Relaxed structures: Nb3Os

One point defect at a time was put into Nb3Os: Nb vacancy; Os-on-Nb antisite; Os vacancy. The perfect cell has 32 atoms. Its lattice was held, and the atoms relaxed.

Nb3Os (Pm-3n), relaxed in PBE (VASP):
{"group": "Pm-3n", "cell": {"a": 5.157}, "sites": [["Nb", "6d", 0, 0.25, 0.5], ["Os", "2a", 0, 0, 0]]}

A neutral Nb vacancy in Nb3Os (Pm-3n), 32-atom cell, relaxed in PBE (VASP):
{"group": "I-4m2", "cell": {"a": 10.315, "c": 10.315}, "sites": [["Nb", "2a", 0, 0, 0], ["Nb", "2b", 0, 0, 0.5], ["Nb", "2c", 0, 0.5, 0.25], ["Nb", "4e", 0, 0, 0.251], ["Nb", "4f", 0, 0.5, 0.5257], ["Nb", "16j", 0.1239, 0.2538, 0.1243], ["Nb", "16j", 0.1264, 0.2494, 0.6266], ["Os", "8i", 0, 0.2488, 0.8752], ["Os", "8i", 0, 0.2531, 0.3771]]}

A neutral Os-on-Nb antisite in Nb3Os (Pm-3n), 32-atom cell, relaxed in PBE (VASP):
{"group": "I-4m2", "cell": {"a": 10.315, "c": 10.315}, "sites": [["Nb", "2a", 0, 0, 0], ["Nb", "2b", 0, 0, 0.5], ["Nb", "2c", 0, 0.5, 0.25], ["Nb", "4e", 0, 0, 0.2502], ["Nb", "4f", 0, 0.5, 0.5037], ["Nb", "16j", 0.1246, 0.2519, 0.6249], ["Nb", "16j", 0.1251, 0.2496, 0.1249], ["Os", "2d", 0, 0.5, 0.75], ["Os", "8i", 0, 0.2508, 0.375], ["Os", "8i", 0, 0.2517, 0.8756]]}

A neutral Os vacancy in Nb3Os (Pm-3n), 32-atom cell, relaxed in PBE (VASP):
{"group": "Im-3", "cell": {"a": 10.315}, "sites": [["Nb", "24g", 0, 0.1259, 0.2534], ["Nb", "24g", 0, 0.3746, 0.251], ["Os", "6b", 0, 0, 0.5], ["Os", "8c", 0.25, 0.25, 0.25]]}
